Crystal record: WReSTe3 (P3m1)

This crystal was modelled from WMoSTe3 (P3m1; itself made from MoTe2 by substitution) by replacing Mo by Re.

Structure relaxed by rev-vdW-DF2 in the program VASP.

Computing times, on virtual CPUs of a shared server
Method | k-points | One run
rev-vdW-DF2 (VASP) | 12×12×3 | 3.4 min on 1 CPU
r2SCAN+rVV10 (VASP) | 12×12×3 | 8.5 min on 1 CPU
One run is the wall time to compute the 6-atom cell from scratch, at fixed geometry with those k-points, plus any analysis of its bands, orbitals and charges, which differs between methods.

A machine-learned potential finds that this structure, once disturbed, distorts and gains at least 33 meV per atom. The density of states is a broadened average over interpolated bands, and can be 20% or more from the value at the Fermi level itself. The formation energy's elemental references include the S8 molecule.

Property | rev-vdW-DF2
Formation energy (eV/atom) | −0.039
Volume per atom (Å³) | 23.45
Density of states at E_F (states/eV per atom) | 0.55

It has no band gap in rev-vdW-DF2, and the states at the Fermi level are mainly Re d.

The crystal is trigonal (P3m1). Its primitive cell in POSCAR format:
WReSTe3
1.0
-1.742 -3.0173 0
-1.742 3.0173 0
0 0 -13.3857
S Re Te W
1 1 3 1
Direct
0.6667 0.3333 0.6316
0.3333 0.6667 0.7311
0.3333 0.6667 0.3945
0.6667 0.3333 0.8674
0.3333 0.6667 0.1189
0.6667 0.3333 0.2565